Relaxed structures: Pb2HfTiO6

A uniaxial stress strained Pb2HfTiO6 along [001]. Positive strain is tensile. The atoms and the rest of the lattice relaxed, so that the only stress is the imposed one.

Pb2HfTiO6 (P4mm), -1% uniaxial strain along [001], relaxed in PBEsol (VASP):
{"group": "P4mm", "cell": {"a": 5.644, "c": 4.146}, "sites": [["Hf", "1b", 0.5, 0.5, 0.4457], ["O", "1a", 0, 0, 0.9973], ["O", "1b", 0.5, 0.5, 0.9668], ["O", "4d", 0.2428, 0.2428, 0.5043], ["Pb", "2c", 0, 0.5, 0.8841], ["Ti", "1a", 0, 0, 0.4244]]}

Pb2HfTiO6 (P4mm), -0.5% uniaxial strain along [001], relaxed in PBEsol (VASP):
{"group": "P4mm", "cell": {"a": 5.637, "c": 4.167}, "sites": [["Hf", "1b", 0.5, 0.5, 0.4441], ["O", "1a", 0, 0, 0.9989], ["O", "1b", 0.5, 0.5, 0.9672], ["O", "4d", 0.2428, 0.2428, 0.5051], ["Pb", "2c", 0, 0.5, 0.8828], ["Ti", "1a", 0, 0, 0.4235]]}

Pb2HfTiO6 (P4mm), +0.5% uniaxial strain along [001], relaxed in PBEsol (VASP):
{"group": "P4mm", "cell": {"a": 5.623, "c": 4.209}, "sites": [["Hf", "1b", 0.5, 0.5, 0.4407], ["O", "1a", 0, 0, 0.0021], ["O", "1b", 0.5, 0.5, 0.9684], ["O", "4d", 0.2429, 0.2429, 0.5067], ["Pb", "2c", 0, 0.5, 0.8801], ["Ti", "1a", 0, 0, 0.4216]]}

Pb2HfTiO6 (P4mm), +1% uniaxial strain along [001], relaxed in PBEsol (VASP):
{"group": "P4mm", "cell": {"a": 5.617, "c": 4.23}, "sites": [["Hf", "1b", 0.5, 0.5, 0.4389], ["O", "1a", 0, 0, 0.0037], ["O", "1b", 0.5, 0.5, 0.9691], ["O", "4d", 0.2429, 0.2429, 0.5074], ["Pb", "2c", 0, 0.5, 0.8788], ["Ti", "1a", 0, 0, 0.4207]]}

Pb2HfTiO6 (P4mm), +1% uniaxial strain along [001], other dimensions held, relaxed in PBEsol (VASP):
{"group": "P4mm", "cell": {"a": 5.63, "c": 4.23}, "sites": [["Hf", "1b", 0.5, 0.5, 0.4396], ["O", "1a", 0, 0, 0.0044], ["O", "1b", 0.5, 0.5, 0.9696], ["O", "4d", 0.2429, 0.2429, 0.5074], ["Pb", "2c", 0, 0.5, 0.8777], ["Ti", "1a", 0, 0, 0.4211]]}
